Relaxed structures: Fe3IrSi4

In Fe3IrSi4, one Si atom in 16 (next to 6 Fe, 1 Ir and 6 Si) was replaced by Al or Ge. All runs used one cell of 32 atoms, in which the atoms and the lattice relaxed.

Fe3IrSi4 (R3), spin-polarized, relaxed in BEEF-vdW (VASP):
{"group": "R3", "cell": {"a": 6.444, "c": 7.897}, "sites": [["Fe", "9b", 0.0187, 0.2578, 0.9987], ["Ir", "3a", 0, 0, 0.5155], ["Si", "3a", 0, 0, 0.211], ["Si", "9b", 0.1036, 0.7005, 0.4381]]}

Fe3IrSi4 (R3), spin-polarized, relaxed in r2SCAN+rVV10 (our DFT code):
{"group": "R3", "cell": {"a": 6.387, "c": 7.823}, "sites": [["Fe", "9b", 0.0183, 0.2565, 0.999], ["Ir", "3a", 0, 0, 0.5162], ["Si", "3a", 0, 0, 0.2124], ["Si", "9b", 0.1034, 0.7009, 0.4372]]}

Al substituting for Si (next to 6 Fe, 1 Ir and 6 Si) in Fe3IrSi4 (R3), 1 in 16, spin-polarized, relaxed in r2SCAN (our DFT code) (doubtful: the cells may differ in a second way, such as a distortion that only some of them made, so their differences needn't come from the stated change):
{"group": "R3", "cell": {"a": 12.826, "c": 7.885}, "sites": [["Al", "3a", 0, 0, 0.7839], ["Fe", "9b", 0.0098, 0.3806, 0.0022], ["Fe", "9b", 0.0121, 0.8801, 0.0105], ["Fe", "9b", 0.0404, 0.8266, 0.3305], ["Fe", "9b", 0.1728, 0.7151, 0.3302], ["Ir", "3a", 0, 0, 0.4772], ["Ir", "9b", 0.0017, 0.5007, 0.4838], ["Si", "9b", 0.0504, 0.1979, 0.5666], ["Si", "9b", 0.0538, 0.7018, 0.5604], ["Si", "9b", 0.1348, 0.018, 0.232], ["Si", "9b", 0.1535, 0.4501, 0.5621], ["Si", "9b", 0.1662, 0.3363, 0.1187]]}

Al substituting for Si (next to 6 Fe, 1 Ir and 6 Si) in Fe3IrSi4 (R3), 1 in 16, spin-polarized, relaxed in PBEsol (our DFT code):
{"group": "R3", "cell": {"a": 12.717, "c": 7.859}, "sites": [["Al", "3a", 0, 0, 0.7873], ["Fe", "9b", 0.0072, 0.3794, 0.0009], ["Fe", "9b", 0.0091, 0.877, 0.0059], ["Fe", "9b", 0.0386, 0.8251, 0.3343], ["Fe", "9b", 0.1732, 0.7133, 0.3311], ["Ir", "3a", 0, 0, 0.4784], ["Ir", "9b", 0, 0.4995, 0.4874], ["Si", "9b", 0.0007, 0.4998, 0.7909], ["Si", "9b", 0.0528, 0.2003, 0.5624], ["Si", "9b", 0.0533, 0.7013, 0.5608], ["Si", "9b", 0.1318, 0.0176, 0.227], ["Si", "9b", 0.1507, 0.4485, 0.5615]]}

Al substituting for Si (next to 6 Fe, 1 Ir and 6 Si) in Fe3IrSi4 (R3), 1 in 16, spin-polarized, relaxed in BEEF-vdW (VASP):
{"group": "R3", "cell": {"a": 12.899, "c": 7.94}, "sites": [["Al", "3a", 0, 0, 0.7834], ["Fe", "9b", 0.0091, 0.3801, 0.0022], ["Fe", "9b", 0.0112, 0.8798, 0.0085], ["Fe", "9b", 0.0381, 0.8239, 0.3336], ["Fe", "9b", 0.1741, 0.7147, 0.331], ["Ir", "3a", 0, 0, 0.4756], ["Ir", "9b", 0.0011, 0.5002, 0.4846], ["Si", "9b", 0, 0.4985, 0.7878], ["Si", "9b", 0.0512, 0.1994, 0.5638], ["Si", "9b", 0.0527, 0.7016, 0.5608], ["Si", "9b", 0.1339, 0.0169, 0.2302], ["Si", "9b", 0.1525, 0.4496, 0.5618]]}

Al substituting for Si (next to 6 Fe, 1 Ir and 6 Si) in Fe3IrSi4 (R3), 1 in 16, spin-polarized, relaxed in r2SCAN+rVV10 (our DFT code) (doubtful: the cells may differ in a second way, such as a distortion that only some of them made, so their differences needn't come from the stated change):
{"group": "R3", "cell": {"a": 12.796, "c": 7.869}, "sites": [["Al", "3a", 0, 0, 0.7836], ["Fe", "9b", 0.0102, 0.3807, 0.0024], ["Fe", "9b", 0.0122, 0.8802, 0.0104], ["Fe", "9b", 0.0401, 0.8261, 0.3308], ["Fe", "9b", 0.1732, 0.715, 0.3305], ["Ir", "3a", 0, 0, 0.4767], ["Ir", "9b", 0.0017, 0.5006, 0.4835], ["Si", "9b", 0.0503, 0.1981, 0.5664], ["Si", "9b", 0.0535, 0.7018, 0.5604], ["Si", "9b", 0.1347, 0.0178, 0.2321], ["Si", "9b", 0.1535, 0.4501, 0.5618], ["Si", "9b", 0.1663, 0.3363, 0.119]]}

Al substituting for Si (next to 6 Fe, 1 Ir and 6 Si) in Fe3IrSi4 (R3), 1 in 16, spin-polarized, relaxed in HSE06 (our DFT code) (doubtful):
{"group": "R3", "cell": {"a": 12.871, "c": 8.018}, "sites": [["Al", "3a", 0, 0, 0.7763], ["Fe", "9b", 0.0071, 0.3821, 0.9996], ["Fe", "9b", 0.0094, 0.8825, 0.0084], ["Fe", "9b", 0.0416, 0.8247, 0.334], ["Fe", "9b", 0.1722, 0.7176, 0.331], ["Ir", "3a", 0, 0, 0.4758], ["Ir", "9b", 0.0011, 0.5003, 0.484], ["Si", "9b", 0.0014, 0.5002, 0.7784], ["Si", "9b", 0.0512, 0.1986, 0.5669], ["Si", "9b", 0.0532, 0.7007, 0.5653], ["Si", "9b", 0.1344, 0.0175, 0.234], ["Si", "9b", 0.1521, 0.4502, 0.5652]]}

Ge substituting for Si (next to 6 Fe, 1 Ir and 6 Si) in Fe3IrSi4 (R3), 1 in 16, spin-polarized, relaxed in r2SCAN (our DFT code) (doubtful: the cells may differ in a second way, such as a distortion that only some of them made, so their differences needn't come from the stated change):
{"group": "R3", "cell": {"a": 12.83, "c": 7.871}, "sites": [["Fe", "9b", 0.0088, 0.3809, 0.0011], ["Fe", "9b", 0.0092, 0.8786, 0.007], ["Fe", "9b", 0.0371, 0.8229, 0.3322], ["Fe", "9b", 0.1713, 0.7143, 0.3309], ["Ge", "3a", 0, 0, 0.7906], ["Ir", "3a", 0, 0, 0.4809], ["Ir", "9b", 0.0016, 0.5003, 0.4846], ["Si", "9b", 0.0521, 0.2018, 0.5599], ["Si", "9b", 0.0537, 0.7004, 0.5648], ["Si", "9b", 0.133, 0.0156, 0.2294], ["Si", "9b", 0.148, 0.4446, 0.5636], ["Si", "9b", 0.1626, 0.3334, 0.1199]]}

Ge substituting for Si (next to 6 Fe, 1 Ir and 6 Si) in Fe3IrSi4 (R3), 1 in 16, spin-polarized, relaxed in PBEsol (our DFT code):
{"group": "R3", "cell": {"a": 12.737, "c": 7.855}, "sites": [["Fe", "9b", 0.0072, 0.8769, 0.0041], ["Fe", "9b", 0.0075, 0.3805, 0.0001], ["Fe", "9b", 0.038, 0.8244, 0.3334], ["Fe", "9b", 0.1734, 0.7127, 0.3327], ["Ge", "3a", 0, 0, 0.7915], ["Ir", "3a", 0, 0, 0.4807], ["Ir", "9b", 0.001, 0.4995, 0.4873], ["Si", "9b", 0.0001, 0.5006, 0.7909], ["Si", "9b", 0.0528, 0.7012, 0.5612], ["Si", "9b", 0.0533, 0.2017, 0.5595], ["Si", "9b", 0.1319, 0.0175, 0.2278], ["Si", "9b", 0.1477, 0.4447, 0.5629]]}

Ge substituting for Si (next to 6 Fe, 1 Ir and 6 Si) in Fe3IrSi4 (R3), 1 in 16, spin-polarized, relaxed in BEEF-vdW (VASP):
{"group": "R3", "cell": {"a": 12.91, "c": 7.935}, "sites": [["Fe", "9b", 0.0085, 0.8781, 0.0053], ["Fe", "9b", 0.0089, 0.381, 0.0009], ["Fe", "9b", 0.0371, 0.8228, 0.3342], ["Fe", "9b", 0.1743, 0.714, 0.3327], ["Ge", "3a", 0, 0, 0.7889], ["Ir", "3a", 0, 0, 0.4785], ["Ir", "9b", 0.0013, 0.5, 0.4853], ["Si", "9b", 0.0006, 0.4998, 0.7883], ["Si", "9b", 0.052, 0.701, 0.5622], ["Si", "9b", 0.0521, 0.2017, 0.5599], ["Si", "9b", 0.1325, 0.0164, 0.229], ["Si", "9b", 0.1482, 0.4452, 0.5637]]}

Ge substituting for Si (next to 6 Fe, 1 Ir and 6 Si) in Fe3IrSi4 (R3), 1 in 16, spin-polarized, relaxed in r2SCAN+rVV10 (our DFT code) (doubtful: the cells may differ in a second way, such as a distortion that only some of them made, so their differences needn't come from the stated change):
{"group": "R3", "cell": {"a": 12.801, "c": 7.852}, "sites": [["Fe", "9b", 0.0092, 0.3808, 0.0014], ["Fe", "9b", 0.0097, 0.8788, 0.0075], ["Fe", "9b", 0.0369, 0.8229, 0.3317], ["Fe", "9b", 0.172, 0.7145, 0.3315], ["Ge", "3a", 0, 0, 0.7902], ["Ir", "3a", 0, 0, 0.4804], ["Ir", "9b", 0.0018, 0.5005, 0.4842], ["Si", "9b", 0.0521, 0.2018, 0.5599], ["Si", "9b", 0.0535, 0.7008, 0.5641], ["Si", "9b", 0.1333, 0.0155, 0.2297], ["Si", "9b", 0.1483, 0.4448, 0.5635], ["Si", "9b", 0.163, 0.3339, 0.1202]]}

Ge substituting for Si (next to 6 Fe, 1 Ir and 6 Si) in Fe3IrSi4 (R3), 1 in 16, spin-polarized, relaxed in HSE06 (our DFT code) (doubtful):
{"group": "R3", "cell": {"a": 12.895, "c": 8.037}, "sites": [["Fe", "9b", 0.0067, 0.3832, 0.9999], ["Fe", "9b", 0.0076, 0.8812, 0.0049], ["Fe", "9b", 0.0411, 0.8244, 0.3339], ["Fe", "9b", 0.1731, 0.7166, 0.3321], ["Ge", "3a", 0, 0, 0.7799], ["Ir", "3a", 0, 0, 0.4787], ["Ir", "9b", 0.001, 0.4996, 0.4847], ["Si", "9b", 0.001, 0.5001, 0.7783], ["Si", "9b", 0.0516, 0.6998, 0.5659], ["Si", "9b", 0.0519, 0.2009, 0.5635], ["Si", "9b", 0.1334, 0.0172, 0.2334], ["Si", "9b", 0.1482, 0.4463, 0.5677]]}
